Relaxed structures: La8As3PS4

One point defect at a time was put into La8As3PS4: As-on-S antisite (site 2 of 2); As interstitial; H interstitial. The perfect cell has 32 atoms. Its lattice was held, and the atoms relaxed.

A neutral As-on-S antisite (site 2 of 2) in La8As3PS4 (R-3m), 32-atom cell, relaxed in r2SCAN:
{"group": "C2/m", "cell": {"a": 14.809, "b": 8.55, "c": 14.723, "beta": 109.59}, "sites": [["As", "2c", 0, 0, 0.5], ["As", "4i", 0.2491, 0, 0.2473], ["As", "8j", 0.0002, 0.2509, 0.7514], ["La", "4i", 0.1253, 0, 0.3745], ["La", "4i", 0.1255, 0.5, 0.877], ["La", "4i", 0.1263, 0.5, 0.3735], ["La", "4i", 0.1268, 0, 0.875], ["La", "8j", 0.1256, 0.253, 0.1243], ["La", "8j", 0.1266, 0.2483, 0.6267], ["P", "4i", 0.2488, 0.5, 0.2486], ["S", "2a", 0, 0, 0], ["S", "2b", 0, 0.5, 0], ["S", "2d", 0, 0.5, 0.5], ["S", "4e", 0.25, 0.25, 0], ["S", "4f", 0.25, 0.25, 0.5]]}

A neutral As-on-S antisite (site 2 of 2) in La8As3PS4 (R-3m), 32-atom cell, relaxed in PBEsol:
{"group": "C2/m", "cell": {"a": 14.612, "b": 8.436, "c": 14.494, "beta": 109.64}, "sites": [["As", "2c", 0, 0, 0.5], ["As", "4i", 0.2489, 0, 0.2469], ["As", "8j", 0.0002, 0.2508, 0.7513], ["La", "4i", 0.1258, 0.5, 0.8782], ["La", "4i", 0.126, 0, 0.3751], ["La", "4i", 0.1267, 0.5, 0.3747], ["La", "4i", 0.1272, 0, 0.876], ["La", "8j", 0.1252, 0.2532, 0.1231], ["La", "8j", 0.1267, 0.249, 0.6262], ["P", "4i", 0.2489, 0.5, 0.2486], ["S", "2a", 0, 0, 0], ["S", "2b", 0, 0.5, 0], ["S", "2d", 0, 0.5, 0.5], ["S", "4e", 0.25, 0.25, 0], ["S", "4f", 0.25, 0.25, 0.5]]}

A neutral H interstitial in La8As3PS4 (R-3m), 32-atom cell, relaxed in r2SCAN:
33
Lattice="-8.5497 0 0 4.2749 -7.4043 0 0 4.9362 13.8713" pbc="T T T"
La 0 -4.851 1.673
La -6.394 -1.178 1.694
La -2.156 -1.178 1.694
La -4.275 -4.831 1.845
As -2.034 -6.153 3.39
As 2.034 -6.153 3.39
P -4.275 -2.271 3.388
As 0 -2.392 3.472
H -4.275 -4.84 4.308
La -2.26 -3.667 5.119
La 2.26 -3.667 5.119
La 0 0.194 5.134
La -4.275 0.046 5.184
S 0 -4.846 6.891
S -6.43 -1.168 6.888
S -2.12 -1.168 6.888
S -4.275 -4.863 7.054
La -4.275 -2.392 8.653
La 0 -2.368 8.651
La -6.434 1.291 8.673
La -2.115 1.291 8.673
As -2.138 -3.63 10.382
As 2.138 -3.63 10.382
As -4.275 0.073 10.389
P 0 0.071 10.382
La -2.108 -1.151 12.109
La 2.108 -1.151 12.109
La -4.275 2.547 12.127
La 0 2.511 12.096
S 0 -2.395 13.839
S -4.275 -2.375 13.851
S -6.393 1.297 13.851
S -2.157 1.297 13.851

A neutral H interstitial in La8As3PS4 (R-3m), 32-atom cell, relaxed in PBEsol:
33
Lattice="-8.4364 0 0 4.2182 -7.3061 0 0 4.8707 13.6509" pbc="T T T"
La 0 -4.787 1.636
La -6.309 -1.163 1.658
La -2.128 -1.163 1.658
La -4.218 -4.767 1.788
As -2.014 -6.067 3.343
As 2.014 -6.067 3.343
P -4.218 -2.252 3.342
As 0 -2.36 3.422
H -4.218 -4.781 4.219
La -2.221 -3.613 5.058
La 2.221 -3.613 5.058
La -4.218 0.045 5.118
La 0 0.181 5.074
S 0 -4.779 6.782
S -6.347 -1.154 6.779
S -2.09 -1.154 6.779
S -4.218 -4.797 6.929
La -4.218 -2.36 8.496
La 0 -2.336 8.5
La -6.35 1.274 8.516
La -2.086 1.274 8.516
As -2.111 -3.582 10.216
As 2.111 -3.582 10.216
As -4.218 0.072 10.224
P 0 0.072 10.216
La -2.079 -1.136 11.931
La 2.079 -1.136 11.931
La -4.218 2.515 11.949
La 0 2.478 11.92
S 0 -2.363 13.625
S -4.218 -2.343 13.63
S -6.308 1.28 13.629
S -2.128 1.28 13.629
